Relaxed structures: In3P2As

In In3P2As, every In atom was replaced by Al or Ga. Each began in the structure of In3P2As, and the atoms and the lattice relaxed within its symmetry.

In3P2As (Immm), unstable to distortion according to a learned potential, relaxed in PBEsol (VASP):
{"group": "Immm", "cell": {"a": 3.885, "b": 5.536, "c": 11.775}, "sites": [["As", "2d", 0, 0.5, 0], ["In", "2a", 0, 0, 0], ["In", "4i", 0, 0, 0.3256], ["P", "4j", 0, 0.5, 0.3347]]}

In3P2As (Immm), unstable to distortion according to a learned potential, relaxed in mBEEF (VASP):
{"group": "Immm", "cell": {"a": 3.903, "b": 5.57, "c": 11.793}, "sites": [["As", "2d", 0, 0.5, 0], ["In", "2a", 0, 0, 0], ["In", "4i", 0, 0, 0.3262], ["P", "4j", 0, 0.5, 0.3339]]}

Al3P2As (Immm), relaxed in PBEsol (VASP):
{"group": "Immm", "cell": {"a": 3.591, "b": 5.114, "c": 10.883}, "sites": [["Al", "2a", 0, 0, 0], ["Al", "4i", 0, 0, 0.3226], ["As", "2d", 0, 0.5, 0], ["P", "4j", 0, 0.5, 0.3356]]}

Al3P2As (Immm), relaxed in mBEEF (VASP):
{"group": "Immm", "cell": {"a": 3.562, "b": 5.093, "c": 10.9}, "sites": [["Al", "2a", 0, 0, 0], ["Al", "4i", 0, 0, 0.3213], ["As", "2d", 0, 0.5, 0], ["P", "4j", 0, 0.5, 0.3355]]}

Ga3P2As (Immm), unstable to distortion according to a learned potential, relaxed in r2SCAN (VASP):
{"group": "Immm", "cell": {"a": 3.628, "b": 5.204, "c": 11.094}, "sites": [["As", "2d", 0, 0.5, 0], ["Ga", "2a", 0, 0, 0], ["Ga", "4i", 0, 0, 0.3222], ["P", "4j", 0, 0.5, 0.3345]]}

Ga3P2As (Immm), unstable to distortion according to a learned potential, relaxed in PBEsol (VASP):
{"group": "Immm", "cell": {"a": 3.612, "b": 5.174, "c": 11.041}, "sites": [["As", "2d", 0, 0.5, 0], ["Ga", "2a", 0, 0, 0], ["Ga", "4i", 0, 0, 0.322], ["P", "4j", 0, 0.5, 0.3356]]}

Ga3P2As (Immm), unstable to distortion according to a learned potential, relaxed in mBEEF (VASP):
{"group": "Immm", "cell": {"a": 3.634, "b": 5.177, "c": 11.045}, "sites": [["As", "2d", 0, 0.5, 0], ["Ga", "2a", 0, 0, 0], ["Ga", "4i", 0, 0, 0.3229], ["P", "4j", 0, 0.5, 0.3342]]}

Ga3P2As (Immm), held on the lattice of In3P2As, relaxed in r2SCAN (VASP):
{"group": "Immm", "cell": {"a": 3.915, "b": 5.573, "c": 11.829}, "sites": [["As", "2d", 0, 0.5, 0], ["Ga", "2a", 0, 0, 0], ["Ga", "4i", 0, 0, 0.3152], ["P", "4j", 0, 0.5, 0.327]]}

Ga3P2As (Immm), held on the lattice of In3P2As, relaxed in PBEsol (VASP):
{"group": "Immm", "cell": {"a": 3.885, "b": 5.536, "c": 11.775}, "sites": [["As", "2d", 0, 0.5, 0], ["Ga", "2a", 0, 0, 0], ["Ga", "4i", 0, 0, 0.3161], ["P", "4j", 0, 0.5, 0.3303]]}

Ga3P2As (Immm), held on the lattice of In3P2As, relaxed in mBEEF (VASP):
{"group": "Immm", "cell": {"a": 3.903, "b": 5.569, "c": 11.787}, "sites": [["As", "2d", 0, 0.5, 0], ["Ga", "2a", 0, 0, 0], ["Ga", "4i", 0, 0, 0.3147], ["P", "4j", 0, 0.5, 0.3246]]}
